Computed properties of MoIr2Cu (P4/mmm)

This crystal was built from RuIr2Cu (P4/mmm) by replacing Ru by Mo.

Method
Our DFT code relaxed the cell in r2SCAN, with our DFT code's soft PAW datasets, plane waves to 500 eV, Gaussian smearing of 0.1 eV. A copy was also relaxed with the hybrid HSE06 (our DFT code).

Computing times, on virtual CPUs of a shared AMD EPYC server
Method | k-points | One run
r2SCAN (our DFT code) | 13×13×5 | 25 s on 1 CPU
OFR2 (VASP) | 13×13×5 | not given
r2SCAN+rVV10 (VASP) | 13×13×5 | not given
HSE06 (our DFT code) | 11×11×4 | 58 s on 2 CPUs
HSEsol (our DFT code) | 11×11×4 | 57 s on 2 CPUs
RPA@r2SCAN (VASP) | n/a | not given
One run is the wall time to compute the 4-atom cell from scratch, at fixed geometry with those k-points, plus any analysis of its bands, orbitals and charges, which differs between methods. The RPA's time for a cell covers about twenty starts of its program, on the primitive cell and several k-meshes, which count as one run.

The plasma energy is the unscreened one, from the bands' slopes on the Fermi surface, which was sampled on a fine grid of its own, and not on the k-mesh. It is not the plasmon's energy, which is shifted by transitions between bands. Among metals that have been measured, Drude fits to optical data mostly come within 10% of such values for simple and noble metals. They are up to about 40% lower for transition metals and their compounds, and lower still for strongly correlated ones. The mean over directions is a root mean square. Spin-orbit coupling can matter with Ir: in tests on metals with 5d elements, it lowered the plasma energy by 5% typically and 17% at most. The resistivity is only the part that phonons cause in a perfect, ordered crystal, by the Boltzmann equation with harmonic phonons and no thermal expansion. In tests, half of 74 compounds measured 1.1 to 2 times r2SCAN's value, or 1.2 to 2.1 times PBEsol's, in part from their defects. A quarter measured more, carbides often several times as much, and a few about a third less than was computed. Spin-orbit coupling is left out, and can matter with Ir: in tests with Ta, W, Re, Ir and Pt, leaving it out put the resistivity 4 to 36% low. The mean over directions is the inverse of the mean conductivity, and is near a polycrystal's value. HSE06 tends to make a metal's bands too wide and its moments too large, so a GGA is often nearer to measurement.

Structure
data_MoIr2Cu
_symmetry_space_group_name_H-M 'P4/mmm'
_symmetry_Int_Tables_number 123
_cell_length_a 2.776
_cell_length_b 2.776
_cell_length_c 7.214
_cell_angle_alpha 90
_cell_angle_beta 90
_cell_angle_gamma 90
loop_
_atom_site_label
_atom_site_fract_x
_atom_site_fract_y
_atom_site_fract_z
Cu1 0 0 0.5
Mo1 0 0 0
Ir1 0.5 0.5 0.256

Properties
Formation energy (eV/atom): r2SCAN gives −0.114, HSE06 gives −0.093
Volume per atom (Å³): r2SCAN gives 13.90, HSE06 gives 13.82
Resistivity from phonons at 300 K (mean over directions), in μΩ cm: r2SCAN gives 15.1
Drude plasma energy (mean over directions), in eV: r2SCAN gives 7.41

It has no band gap in r2SCAN, and the states at the Fermi level are mainly Ir d and Mo d. It has none in HSE06 or HSEsol either.

Stability
At 0 K, r2SCAN finds no imaginary vibration in a supercell of 200 atoms. The RPA's numerical error is about 5 meV per atom in a crystal with a clear gap and 15 in one without, or at times three times that, so it doesn't resolve smaller differences. In RPA@r2SCAN (VASP), at the r2SCAN geometry, this crystal's formation energy from the elements is −0.087 eV/atom.